Relaxed structures: SnWS4

In SnWS4, every S atom was replaced by Se or Te. Each began in the structure of SnWS4, and the atoms and the lattice relaxed within its symmetry.

SnWS4 (P-6m2), relaxed in rev-vdW-DF2 (Quantum ESPRESSO):
{"group": "P-6m2", "cell": {"a": 3.386, "c": 12.191}, "sites": [["S", "2g", 0, 0, 0.1358], ["S", "2h", "1/3", "2/3", 0.3763], ["Sn", "1c", "1/3", "2/3", 0], ["W", "1b", 0, 0, 0.5]]}

SnWTe4 (P-6m2), relaxed in rev-vdW-DF2 (Quantum ESPRESSO):
{"group": "P-6m2", "cell": {"a": 3.624, "c": 15.003}, "sites": [["Sn", "1c", "1/3", "2/3", 0], ["Te", "2g", 0, 0, 0.1514], ["Te", "2h", "1/3", "2/3", 0.3809], ["W", "1b", 0, 0, 0.5]]}

SnWSe4 (P-6m2), held on the lattice of SnWS4, relaxed in rev-vdW-DF2 (Quantum ESPRESSO):
{"group": "P-6m2", "cell": {"a": 3.386, "c": 12.195}, "sites": [["Se", "2g", 0, 0, 0.1501], ["Se", "2h", "1/3", "2/3", 0.3666], ["Sn", "1c", "1/3", "2/3", 0], ["W", "1b", 0, 0, 0.5]]}
